Relaxed structures: AgAlSe2

The amount of Ge in AgAlSe2 was varied, by putting it in place of one Al atom in cells of 36 and 16 atoms. In each cell the atoms and the lattice relaxed.

AgAlSe2 (P3m1), relaxed in r2SCAN+rVV10:
{"group": "P3m1", "cell": {"a": 3.703, "c": 7.11}, "sites": [["Ag", "1a", 0, 0, 0.9996], ["Al", "1b", "1/3", "2/3", 0.4591], ["Se", "1a", 0, 0, 0.6443], ["Se", "1c", "2/3", "1/3", 0.2485]]}

Ge substituting for Al in AgAlSe2 (P3m1), 11.1% Ge, relaxed in r2SCAN:
{"group": "R3m", "cell": {"a": 11.215, "c": 21.392}, "sites": [["Ag", "9b", 0.0941, 0.1883, 0.8884], ["Ag", "9b", 0.1107, 0.2214, 0.5551], ["Ag", "9b", 0.1111, 0.2221, 0.2234], ["Al", "3a", 0, 0, 0.372], ["Al", "3a", 0, 0, 0.709], ["Al", "18c", 0.0007, 0.3359, 0.0416], ["Ge", "3a", 0, 0, 0.0458], ["Se", "9b", 0.1034, 0.5517, 0.7717], ["Se", "9b", 0.1101, 0.2202, 0.4363], ["Se", "9b", 0.1111, 0.5555, 0.4368], ["Se", "9b", 0.2168, 0.4337, 0.638], ["Se", "9b", 0.2214, 0.4428, 0.971], ["Se", "9b", 0.2221, 0.4443, 0.3055]]}

Ge substituting for Al in AgAlSe2 (P3m1), 11.1% Ge, relaxed in PBEsol:
{"group": "R3m", "cell": {"a": 11.145, "c": 21.094}, "sites": [["Ag", "9b", 0.0928, 0.1856, 0.8892], ["Ag", "9b", 0.1074, 0.2147, 0.5559], ["Ag", "9b", 0.111, 0.2221, 0.2243], ["Al", "3a", 0, 0, 0.3706], ["Al", "3a", 0, 0, 0.7093], ["Al", "18c", 0.0012, 0.3321, 0.3752], ["Ge", "3a", 0, 0, 0.0442], ["Se", "9b", 0.1042, 0.5521, 0.7724], ["Se", "9b", 0.1096, 0.2193, 0.4369], ["Se", "9b", 0.1108, 0.5554, 0.4377], ["Se", "9b", 0.2161, 0.4322, 0.6365], ["Se", "9b", 0.2207, 0.4413, 0.9689], ["Se", "9b", 0.222, 0.444, 0.3043]]}

Ge substituting for Al in AgAlSe2 (P3m1), 11.1% Ge, relaxed in r2SCAN+rVV10:
{"group": "R3m", "cell": {"a": 11.154, "c": 21.313}, "sites": [["Ag", "9b", 0.095, 0.19, 0.8887], ["Ag", "9b", 0.1093, 0.2186, 0.555], ["Ag", "9b", 0.1109, 0.2218, 0.2233], ["Al", "3a", 0, 0, 0.3718], ["Al", "3a", 0, 0, 0.7093], ["Al", "18c", 0.0006, 0.3355, 0.0416], ["Ge", "3a", 0, 0, 0.0452], ["Se", "9b", 0.1037, 0.5518, 0.7719], ["Se", "9b", 0.1101, 0.2202, 0.4364], ["Se", "9b", 0.1108, 0.5554, 0.4372], ["Se", "9b", 0.2166, 0.4333, 0.6376], ["Se", "9b", 0.2211, 0.4423, 0.9705], ["Se", "9b", 0.2222, 0.4444, 0.3054]]}

Ge substituting for Al in AgAlSe2 (P3m1), 25% Ge, relaxed in r2SCAN:
{"group": "P3m1", "cell": {"a": 7.504, "c": 7.137}, "sites": [["Ag", "1c", "2/3", "1/3", 0.9949], ["Ag", "3d", 0.1408, 0.2815, 0.0009], ["Al", "3d", 0.0048, 0.5024, 0.4558], ["Ge", "1a", 0, 0, 0.4667], ["Se", "1b", "1/3", "2/3", 0.2486], ["Se", "1c", "2/3", "1/3", 0.6375], ["Se", "3d", 0.172, 0.344, 0.6494], ["Se", "3d", 0.3452, 0.1726, 0.2467]]}

Ge substituting for Al in AgAlSe2 (P3m1), 25% Ge, relaxed in PBEsol:
{"group": "P3m1", "cell": {"a": 7.453, "c": 7.043}, "sites": [["Ag", "1c", "2/3", "1/3", 0.0039], ["Ag", "3d", 0.1386, 0.2772, 0.9971], ["Al", "3d", 0.0061, 0.5031, 0.5443], ["Ge", "1a", 0, 0, 0.5344], ["Se", "1b", "1/3", "2/3", 0.7577], ["Se", "1c", "2/3", "1/3", 0.361], ["Se", "3d", 0.1721, 0.3441, 0.3479], ["Se", "3d", 0.3459, 0.1729, 0.7564]]}

Ge substituting for Al in AgAlSe2 (P3m1), 25% Ge, relaxed in r2SCAN+rVV10:
{"group": "P3m1", "cell": {"a": 7.461, "c": 7.107}, "sites": [["Ag", "1c", "2/3", "1/3", 0.005], ["Ag", "3d", 0.142, 0.2841, 0.9986], ["Al", "3d", 0.0044, 0.5022, 0.5444], ["Ge", "1a", 0, 0, 0.5332], ["Se", "1b", "1/3", "2/3", 0.7542], ["Se", "1c", "2/3", "1/3", 0.3614], ["Se", "3d", 0.1722, 0.3443, 0.35], ["Se", "3d", 0.3451, 0.1725, 0.7538]]}
